Relaxed structures: TiCl3

In a sheet of TiCl3, one Ti atom in 8 was replaced by Sn, Hg or Pb. All runs used one cell of 32 atoms, in which the atoms and the in-plane lattice relaxed.

A sheet of TiCl3, spin-polarized, relaxed in PBE:
32
Lattice="12.2697 -0.0036 0 -6.1318 10.6277 0 0 0 15.8254" pbc="T T F"
Cl 2.623 0.769 6.511
Cl 8.758 0.767 6.511
Cl -0.644 2.657 6.511
Cl 5.491 2.655 6.511
Cl 2.624 4.542 6.511
Cl 8.759 4.541 6.511
Cl -0.443 6.083 6.511
Cl 5.692 6.081 6.511
Cl -3.71 7.97 6.511
Cl 2.425 7.969 6.511
Cl -0.442 9.856 6.511
Cl 5.693 9.854 6.511
Ti 4.601 0.884 7.913
Ti 10.736 0.882 7.913
Ti -1.532 4.428 7.913
Ti 4.602 4.426 7.913
Ti 1.536 6.198 7.913
Ti 7.67 6.196 7.913
Ti -4.598 9.742 7.913
Ti 1.537 9.74 7.913
Cl 0.445 0.77 9.315
Cl 6.58 0.768 9.315
Cl 3.713 2.655 9.315
Cl 9.848 2.654 9.315
Cl 0.446 4.543 9.315
Cl 6.581 4.541 9.315
Cl -2.621 6.084 9.315
Cl 3.514 6.082 9.315
Cl 0.647 7.969 9.315
Cl 6.782 7.967 9.315
Cl -2.62 9.857 9.315
Cl 3.515 9.855 9.315

Sn substituting for Ti in a sheet of TiCl3, 1 in 8, spin-polarized, relaxed in PBE:
32
Lattice="12.5801 -0.0037 0 -6.2869 10.8965 0 0 0 15.8254" pbc="T T F"
Cl 2.376 0.618 6.478
Cl 9.036 0.698 6.513
Cl -0.741 2.689 6.55
Cl 5.639 3.079 6.478
Cl 8.991 4.743 6.55
Cl 2.739 4.75 6.513
Cl -0.383 6.184 6.55
Cl 5.823 6.38 6.499
Cl 2.618 8.11 6.499
Cl -3.909 8.168 6.513
Cl -0.148 9.919 6.478
Cl 5.719 10.02 6.499
Ti 11.008 0.806 7.913
Sn 4.718 0.907 7.913
Ti -1.571 4.54 7.913
Ti 4.719 4.706 7.913
Ti 1.66 6.404 7.913
Ti 7.779 6.402 7.913
Ti -4.86 9.904 7.913
Ti 1.721 9.902 7.913
Cl 7.06 0.617 9.347
Cl 0.399 0.701 9.313
Cl 10.178 2.686 9.276
Cl 3.798 3.08 9.347
Cl 0.447 4.745 9.276
Cl 6.699 4.749 9.313
Cl -2.758 6.185 9.276
Cl 3.616 6.38 9.326
Cl 6.821 8.109 9.326
Cl 0.768 8.166 9.313
Cl -2.991 9.92 9.347
Cl 3.722 10.02 9.326

Hg substituting for Ti in a sheet of TiCl3, 1 in 8, spin-polarized, relaxed in PBE:
32
Lattice="12.5849 -0.0037 0 -6.2893 10.9007 0 0 0 15.8254" pbc="T T F"
Cl 2.43 0.631 6.48
Cl 9.031 0.692 6.518
Cl 5.625 3.027 6.48
Cl 2.75 4.748 6.518
Cl 5.844 6.333 6.509
Cl 2.568 8.121 6.509
Cl -3.911 8.181 6.518
Cl -0.186 9.963 6.48
Cl 5.754 10.064 6.509
Cl -0.734 2.7 6.562
Cl 8.999 4.733 6.562
Cl -0.396 6.188 6.562
Ti 11.012 0.816 7.913
Hg 4.72 0.907 7.913
Ti -1.572 4.542 7.913
Ti 4.721 4.626 7.913
Ti 1.652 6.402 7.913
Ti 7.79 6.4 7.913
Ti -4.791 9.949 7.913
Ti 1.651 9.947 7.913
Cl 7.009 0.63 9.346
Cl 0.408 0.695 9.308
Cl 10.174 2.696 9.264
Cl 3.815 3.028 9.346
Cl 0.442 4.736 9.264
Cl 6.692 4.747 9.308
Cl -2.747 6.189 9.264
Cl 3.599 6.334 9.317
Cl 6.876 8.12 9.317
Cl 0.77 8.18 9.308
Cl -2.954 9.964 9.346
Cl 3.691 10.065 9.317

Pb substituting for Ti in a sheet of TiCl3, 1 in 8, spin-polarized, relaxed in PBE:
32
Lattice="12.6367 -0.0037 0 -6.3152 10.9455 0 0 0 15.8254" pbc="T T F"
Cl 2.33 0.592 6.446
Cl 5.668 3.157 6.446
Cl -0.095 9.929 6.446
Cl 9.084 0.694 6.519
Cl 2.754 4.782 6.519
Cl 5.849 6.427 6.506
Cl 2.647 8.137 6.506
Cl -3.936 8.201 6.519
Cl 5.728 10.055 6.506
Cl -0.755 2.7 6.552
Cl 9.036 4.773 6.552
Cl -0.379 6.203 6.552
Ti 11.057 0.809 7.913
Pb 4.739 0.911 7.913
Ti -1.578 4.56 7.913
Ti 4.74 4.749 7.913
Ti 1.668 6.433 7.913
Ti 7.813 6.432 7.913
Ti -4.901 9.938 7.913
Ti 1.747 9.936 7.913
Cl 0.393 0.697 9.306
Cl 10.234 2.697 9.273
Cl 0.444 4.776 9.273
Cl 6.727 4.781 9.306
Cl -2.776 6.204 9.273
Cl 3.632 6.428 9.319
Cl 6.836 8.136 9.319
Cl 0.782 8.2 9.306
Cl 3.755 10.056 9.319
Cl 7.148 0.59 9.379
Cl 3.812 3.157 9.379
Cl -3.058 9.93 9.379
